YLuCl6 (C2)

This crystal was built from YCl3 (C2/m) by replacing 50% of the Y by Lu in an ordered pattern.

Structure relaxed by PBE+D3(BJ) in our DFT code. Also run on that structure: the hybrid HSE03 (VASP) and r2SCAN (our DFT code). Relaxed separately: the machine-learned potential PET-OMAD-S+D3(BJ).

The HSE03 k-mesh misses a band edge, which was reached by a step of 0.13 eV along the PBE+D3(BJ) bands.

Band gap (eV): PBE+D3(BJ) gives 4.62, HSE03 gives 5.81, r2SCAN gives 5.14
Formation energy (eV/atom): PBE+D3(BJ) gives −2.401, PET-OMAD-S+D3(BJ) gives −2.240
Volume per atom (Å³): PBE+D3(BJ) gives 29.49, PET-OMAD-S+D3(BJ) gives 27.54
Mean static permittivity: PBE+D3(BJ) gives 5.7
Bulk modulus (GPa): PBE+D3(BJ) gives 12, PET-OMAD-S+D3(BJ) gives 12
Harmonic-mean hole mass (m_e): PBE+D3(BJ) gives 1.48, r2SCAN gives 1.50

In PBE+D3(BJ) the gap is indirect; the valence edge is mainly Cl p; the conduction edge is mainly Y d and Lu d.

At 0 K, PBE+D3(BJ) finds no imaginary vibration at the zone centre.

The crystal is monoclinic (C2). Its primitive cell in POSCAR format:
YLuCl6
1.0
3.3843 -5.8402 -0.0048
3.3843 5.8402 -0.0048
-2.2366 0 5.9719
Cl Lu Y
6 1 1
Direct
0.939 0.5858 0.2419
0.4142 0.061 0.7581
0.783 0.7774 0.7503
0.2226 0.217 0.2497
0.5753 0.9342 0.2431
0.0659 0.4247 0.7569
0.1664 0.8336 0
0.8337 0.1663 0

Y has 6 Cl at 2.64 Å; Lu has 6 Cl at 2.59 to 2.60 Å.

Computing times, on virtual CPUs of a shared Intel Xeon (Granite Rapids) server
Method | k-points | One run
PBE+D3(BJ) (our DFT code) | 5×5×5 | 2.1 min on 1 CPU
r2SCAN (our DFT code) | 5×5×5 | 79 s on 1 CPU
HSE03 (VASP) | 3×3×3 | not given
PET-OMAD-S+D3(BJ) | n/a | under 1 s on 1 CPU
One run is the wall time to compute the 8-atom cell from scratch, at fixed geometry with those k-points, plus any analysis of its bands, orbitals and charges, which differs between methods.